Relaxed structures: Cs2Pb2BrCl5

In Cs2Pb2BrCl5, every Pb atom was replaced by Ge, Cd or Sn. Each began in the structure of Cs2Pb2BrCl5, and the atoms and the lattice relaxed within its symmetry.

Cs2Pb2BrCl5 (Cm), relaxed in r2SCAN (our DFT code):
{"group": "Cm", "cell": {"a": 14.554, "b": 4.378, "c": 11.001, "beta": 90.37}, "sites": [["Br", "2a", 0.3667, 0, 0.5468], ["Cl", "2a", 0.0576, 0, 0.7494], ["Cl", "2a", 0.1286, 0.5, 0.0463], ["Cl", "2a", 0.1367, 0.5, 0.4538], ["Cl", "2a", 0.3673, 0, 0.9559], ["Cl", "2a", 0.4422, 0.5, 0.2475], ["Cs", "2a", 0.2426, 0.5, 0.7574], ["Cs", "2a", 0.2532, 0, 0.2454], ["Pb", "2a", 0.0068, 0, 0.4975], ["Pb", "2a", 0.4982, 0.5, 0]]}

Cs2Pb2BrCl5 (Cm), relaxed in PBEsol (our DFT code):
{"group": "Cm", "cell": {"a": 14.399, "b": 4.325, "c": 10.848, "beta": 90.38}, "sites": [["Br", "2a", 0.3662, 0, 0.5474], ["Cl", "2a", 0.0598, 0, 0.7497], ["Cl", "2a", 0.129, 0.5, 0.0473], ["Cl", "2a", 0.1374, 0.5, 0.453], ["Cl", "2a", 0.367, 0, 0.9548], ["Cl", "2a", 0.4394, 0.5, 0.2479], ["Cs", "2a", 0.2422, 0.5, 0.7574], ["Cs", "2a", 0.2538, 0, 0.2454], ["Pb", "2a", 0.0068, 0, 0.4972], ["Pb", "2a", 0.4982, 0.5, 0.9999]]}

Cs2Pb2BrCl5 (Cm), relaxed in r2SCAN+rVV10 (our DFT code):
{"group": "Cm", "cell": {"a": 14.002, "b": 4.347, "c": 11.063, "beta": 90.31}, "sites": [["Br", "2a", 0.3621, 0, 0.544], ["Cl", "2a", 0.0522, 0, 0.75], ["Cl", "2a", 0.1333, 0.5, 0.0436], ["Cl", "2a", 0.1416, 0.5, 0.4556], ["Cl", "2a", 0.3626, 0, 0.9583], ["Cl", "2a", 0.4473, 0.5, 0.2483], ["Cs", "2a", 0.2442, 0.5, 0.7571], ["Cs", "2a", 0.2513, 0, 0.2453], ["Pb", "2a", 0.0072, 0, 0.4977], ["Pb", "2a", 0.4982, 0.5, 0]]}

Cs2Pb2BrCl5 (Cm), relaxed in LDA (CP2K):
{"group": "Cm", "cell": {"a": 13.361, "b": 4.278, "c": 10.907, "beta": 90.28}, "sites": [["Br", "2a", 0.3585, 0, 0.541], ["Cl", "2a", 0.0494, 0, 0.7501], ["Cl", "2a", 0.1368, 0.5, 0.041], ["Cl", "2a", 0.1458, 0.5, 0.4586], ["Cl", "2a", 0.3589, 0, 0.9609], ["Cl", "2a", 0.4493, 0.5, 0.2485], ["Cs", "2a", 0.2453, 0.5, 0.7571], ["Cs", "2a", 0.25, 0, 0.245], ["Pb", "2a", 0.0079, 0, 0.4978], ["Pb", "2a", 0.4981, 0.5, 0.0001]]}

Cs2Ge2BrCl5 (Cm), unstable to distortion according to a learned potential, relaxed in PBEsol (our DFT code):
{"group": "Cm", "cell": {"a": 13.74, "b": 4.064, "c": 10.834, "beta": 90.28}, "sites": [["Br", "2a", 0.3748, 0, 0.4616], ["Cl", "2a", 0.0445, 0, 0.2768], ["Cl", "2a", 0.1202, 0.5, 0.9575], ["Cl", "2a", 0.1402, 0.5, 0.5276], ["Cl", "2a", 0.3661, 0, 0.0295], ["Cl", "2a", 0.4554, 0.5, 0.778], ["Cs", "2a", 0.2461, 0, 0.7513], ["Cs", "2a", 0.247, 0.5, 0.2395], ["Ge", "2a", 0.0134, 0, 0.4897], ["Ge", "2a", 0.4923, 0.5, 0.9887]]}

Cs2Ge2BrCl5 (Cm), unstable to distortion according to a learned potential, relaxed in r2SCAN+rVV10 (our DFT code):
{"group": "Cm", "cell": {"a": 13.614, "b": 4.072, "c": 11.019, "beta": 90.61}, "sites": [["Br", "2a", 0.372, 0, 0.4634], ["Cl", "2a", 0.0405, 0, 0.2811], ["Cl", "2a", 0.1237, 0.5, 0.9586], ["Cl", "2a", 0.1427, 0.5, 0.5238], ["Cl", "2a", 0.3642, 0, 0.0262], ["Cl", "2a", 0.4584, 0.5, 0.7823], ["Cs", "2a", 0.2433, 0, 0.7495], ["Cs", "2a", 0.2491, 0.5, 0.2378], ["Ge", "2a", 0.013, 0, 0.4891], ["Ge", "2a", 0.4931, 0.5, 0.9883]]}

Cs2Ge2BrCl5 (Cm), unstable to distortion according to a learned potential, relaxed in LDA (CP2K):
{"group": "Cm", "cell": {"a": 13.201, "b": 4.017, "c": 10.704, "beta": 90.51}, "sites": [["Br", "2a", 0.3684, 0, 0.4652], ["Cl", "2a", 0.0394, 0, 0.275], ["Cl", "2a", 0.1259, 0.5, 0.96], ["Cl", "2a", 0.1431, 0.5, 0.5249], ["Cl", "2a", 0.3637, 0, 0.0276], ["Cl", "2a", 0.4596, 0.5, 0.7764], ["Cs", "2a", 0.2445, 0, 0.751], ["Cs", "2a", 0.2485, 0.5, 0.2385], ["Ge", "2a", 0.0127, 0, 0.4911], ["Ge", "2a", 0.4941, 0.5, 0.9903]]}

Cs2Cd2BrCl5 (Cm), relaxed in PBEsol (our DFT code):
{"group": "Cm", "cell": {"a": 14.227, "b": 4.009, "c": 10.179, "beta": 90.29}, "sites": [["Br", "2a", 0.3761, 0, 0.5416], ["Cd", "2a", 0.0049, 0, 0.4979], ["Cd", "2a", 0.4994, 0.5, 0.9995], ["Cl", "2a", 0.0496, 0, 0.752], ["Cl", "2a", 0.1191, 0.5, 0.042], ["Cl", "2a", 0.1236, 0.5, 0.4598], ["Cl", "2a", 0.3797, 0, 0.9584], ["Cl", "2a", 0.4525, 0.5, 0.2474], ["Cs", "2a", 0.2426, 0.5, 0.758], ["Cs", "2a", 0.2526, 0, 0.2435]]}

Cs2Cd2BrCl5 (Cm), relaxed in r2SCAN+rVV10 (our DFT code):
{"group": "Cm", "cell": {"a": 14.03, "b": 4.001, "c": 10.37, "beta": 90.25}, "sites": [["Br", "2a", 0.3731, 0, 0.5378], ["Cd", "2a", 0.0052, 0, 0.4982], ["Cd", "2a", 0.4993, 0.5, 0.9995], ["Cl", "2a", 0.0436, 0, 0.7519], ["Cl", "2a", 0.1219, 0.5, 0.0381], ["Cl", "2a", 0.1268, 0.5, 0.4633], ["Cl", "2a", 0.3767, 0, 0.9622], ["Cl", "2a", 0.4589, 0.5, 0.2476], ["Cs", "2a", 0.2439, 0.5, 0.7577], ["Cs", "2a", 0.2508, 0, 0.2438]]}

Cs2Cd2BrCl5 (Cm), relaxed in LDA (CP2K):
{"group": "Cm", "cell": {"a": 13.423, "b": 3.981, "c": 10.342, "beta": 90.19}, "sites": [["Br", "2a", 0.3692, 0, 0.5345], ["Cd", "2a", 0.0059, 0, 0.4983], ["Cd", "2a", 0.499, 0.5, 0.9998], ["Cl", "2a", 0.0427, 0, 0.7519], ["Cl", "2a", 0.1255, 0.5, 0.0353], ["Cl", "2a", 0.1318, 0.5, 0.4661], ["Cl", "2a", 0.3725, 0, 0.965], ["Cl", "2a", 0.4591, 0.5, 0.2477], ["Cs", "2a", 0.2464, 0.5, 0.7577], ["Cs", "2a", 0.248, 0, 0.2437]]}

Cs2Sn2BrCl5 (Cm), unstable to distortion according to a learned potential, relaxed in PBEsol (our DFT code):
{"group": "Cm", "cell": {"a": 14.077, "b": 4.279, "c": 10.947, "beta": 90.02}, "sites": [["Br", "2a", 0.3708, 0, 0.5476], ["Cl", "2a", 0.0547, 0, 0.732], ["Cl", "2a", 0.1238, 0.5, 0.0501], ["Cl", "2a", 0.1439, 0.5, 0.4642], ["Cl", "2a", 0.3617, 0, 0.9635], ["Cl", "2a", 0.4447, 0.5, 0.231], ["Cs", "2a", 0.2437, 0.5, 0.7598], ["Cs", "2a", 0.2511, 0, 0.2484], ["Sn", "2a", 0.0119, 0, 0.5006], ["Sn", "2a", 0.4937, 0.5, 0.0029]]}

Cs2Sn2BrCl5 (Cm), unstable to distortion according to a learned potential, relaxed in r2SCAN+rVV10 (our DFT code):
{"group": "Cm", "cell": {"a": 13.615, "b": 4.301, "c": 11.301, "beta": 90.46}, "sites": [["Br", "2a", 0.3664, 0, 0.4528], ["Cl", "2a", 0.0486, 0, 0.2787], ["Cl", "2a", 0.1282, 0.5, 0.9493], ["Cl", "2a", 0.1487, 0.5, 0.5286], ["Cl", "2a", 0.3575, 0, 0.0296], ["Cl", "2a", 0.4501, 0.5, 0.7791], ["Cs", "2a", 0.2465, 0, 0.7482], ["Cs", "2a", 0.2472, 0.5, 0.2368], ["Sn", "2a", 0.0119, 0, 0.4995], ["Sn", "2a", 0.4947, 0.5, 0.9974]]}

Cs2Sn2BrCl5 (Cm), unstable to distortion according to a learned potential, relaxed in LDA (CP2K):
{"group": "Cm", "cell": {"a": 13.192, "b": 4.258, "c": 10.967, "beta": 90.16}, "sites": [["Br", "2a", 0.3616, 0, 0.457], ["Cl", "2a", 0.0465, 0, 0.2675], ["Cl", "2a", 0.1328, 0.5, 0.954], ["Cl", "2a", 0.1493, 0.5, 0.5318], ["Cl", "2a", 0.3565, 0, 0.0323], ["Cl", "2a", 0.4523, 0.5, 0.7684], ["Cs", "2a", 0.2462, 0.5, 0.2389], ["Cs", "2a", 0.248, 0, 0.7512], ["Sn", "2a", 0.011, 0, 0.5005], ["Sn", "2a", 0.4957, 0.5, 0.9984]]}

Cs2Cd2BrCl5 (Cm), held on the lattice of Cs2Pb2BrCl5, relaxed in r2SCAN (our DFT code):
{"group": "Cm", "cell": {"a": 14.55, "b": 4.378, "c": 11.003, "beta": 90.37}, "sites": [["Br", "2a", 0.3804, 0, 0.5346], ["Cd", "2a", 0.0066, 0, 0.5217], ["Cd", "2a", 0.4976, 0.5, 0.0036], ["Cl", "2a", 0.046, 0, 0.7562], ["Cl", "2a", 0.1147, 0.5, 0.4733], ["Cl", "2a", 0.1152, 0.5, 0.0318], ["Cl", "2a", 0.3842, 0, 0.9544], ["Cl", "2a", 0.455, 0.5, 0.2305], ["Cs", "2a", 0.243, 0.5, 0.7609], ["Cs", "2a", 0.2573, 0, 0.233]]}

Cs2Cd2BrCl5 (Cm), held on the lattice of Cs2Pb2BrCl5, relaxed in PBEsol (our DFT code):
{"group": "Cm", "cell": {"a": 14.397, "b": 4.325, "c": 10.849, "beta": 90.38}, "sites": [["Br", "2a", 0.3795, 0, 0.5342], ["Cd", "2a", 0.0002, 0, 0.0014], ["Cd", "2a", 0.0033, 0, 0.502], ["Cl", "2a", 0.0443, 0, 0.7556], ["Cl", "2a", 0.1149, 0.5, 0.4693], ["Cl", "2a", 0.1163, 0.5, 0.036], ["Cl", "2a", 0.3861, 0, 0.9632], ["Cl", "2a", 0.459, 0.5, 0.243], ["Cs", "2a", 0.2362, 0.5, 0.7584], ["Cs", "2a", 0.2603, 0, 0.2368]]}

Cs2Cd2BrCl5 (Cm), held on the lattice of Cs2Pb2BrCl5, relaxed in r2SCAN+rVV10 (our DFT code):
{"group": "Cm", "cell": {"a": 13.999, "b": 4.347, "c": 11.064, "beta": 90.29}, "sites": [["Br", "2a", 0.3762, 0, 0.5313], ["Cd", "2a", 0.0063, 0, 0.5144], ["Cd", "2a", 0.498, 0.5, 0.0054], ["Cl", "2a", 0.0409, 0, 0.7527], ["Cl", "2a", 0.1191, 0.5, 0.03], ["Cl", "2a", 0.1202, 0.5, 0.4707], ["Cl", "2a", 0.3808, 0, 0.9617], ["Cl", "2a", 0.462, 0.5, 0.2372], ["Cs", "2a", 0.2456, 0.5, 0.7584], ["Cs", "2a", 0.2509, 0, 0.2382]]}

Cs2Cd2BrCl5 (Cm), held on the lattice of Cs2Pb2BrCl5, relaxed in LDA (CP2K):
{"group": "Cm", "cell": {"a": 13.364, "b": 4.278, "c": 10.906, "beta": 90.29}, "sites": [["Br", "2a", 0.3716, 0, 0.53], ["Cd", "2a", 0.005, 0, 0.5022], ["Cd", "2a", 0.4993, 0.5, 0.0018], ["Cl", "2a", 0.0391, 0, 0.7536], ["Cl", "2a", 0.1233, 0.5, 0.0314], ["Cl", "2a", 0.1263, 0.5, 0.4708], ["Cl", "2a", 0.3765, 0, 0.9671], ["Cl", "2a", 0.4642, 0.5, 0.2444], ["Cs", "2a", 0.2458, 0.5, 0.7581], ["Cs", "2a", 0.249, 0, 0.2406]]}
